Orthorhombic BaPdAgBiSb from first principles

This crystal was derived from BaPdAgSb2 (P4/nmm) by making a 2 + 2 superlattice of Sb and Bi (110) planes (on the ordered crystal's own axes).

r2SCAN: meta-GGA DFT (VASP), gave the structure
PBEsol: plane-wave DFT (VASP), relaxed for itself
PET-MAD-S 1.6: machine-learned potential, relaxed for itself

Computing times, on virtual CPUs of a shared Intel Xeon server
Method | k-points | One run
r2SCAN (VASP) | 5×5×3 | not given
r2SCAN (GPAW) | 5×5×3 | 45 min on 8 CPUs
PBEsol (VASP) | 5×5×3 | not given
v2-sregTM (VASP) | 5×5×3 | not given
PET-MAD-S 1.6 | n/a | under 1 s on 1 CPU
One run is the wall time to compute the 20-atom cell from scratch, at fixed geometry with those k-points, plus any analysis of its bands, orbitals and charges, which differs between methods.

The density of states is a broadened average over interpolated bands, and can be 20% or more from the value at the Fermi level itself.

The crystal is orthorhombic (Pma2). Its primitive cell in extended XYZ format, in Å:
20
Lattice="0 6.897 0 0 0 6.9095 11.2351 0 0" pbc="T T T"
Pd 4.324 5.173 1.836
Pd 4.305 1.724 5.076
Pd 6.911 1.724 1.836
Pd 6.93 5.173 5.076
Ag 0 0 6.745
Ag 0 3.449 3.618
Ag 0 3.449 6.745
Ag 0 0 3.618
Bi 5.618 0 0.005
Bi 5.618 3.449 0.005
Bi 1.526 5.173 1.73
Bi 9.709 1.724 1.73
Sb 5.618 3.449 3.453
Sb 5.618 0 3.453
Sb 1.639 1.724 5.178
Sb 9.596 5.173 5.178
Ba 8.464 5.173 1.74
Ba 8.394 1.724 5.166
Ba 2.771 1.724 1.74
Ba 2.841 5.173 5.166

At 0 K, PET-MAD-S 1.6 finds no imaginary vibration in a supercell of 80 atoms.

Property | Method and value
Formation energy (eV/atom) | r2SCAN gives −0.689, PBEsol gives −0.645, PET-MAD-S 1.6 gives −0.692
Volume per atom (Å³) | r2SCAN gives 26.77, PBEsol gives 25.76, PET-MAD-S 1.6 gives 26.72
Bulk modulus (GPa) | PET-MAD-S 1.6 gives 60
Density of states within 0.4 eV of E_F (states/eV per atom) | r2SCAN gives 0.39, PBEsol gives 0.39

It has no band gap in r2SCAN.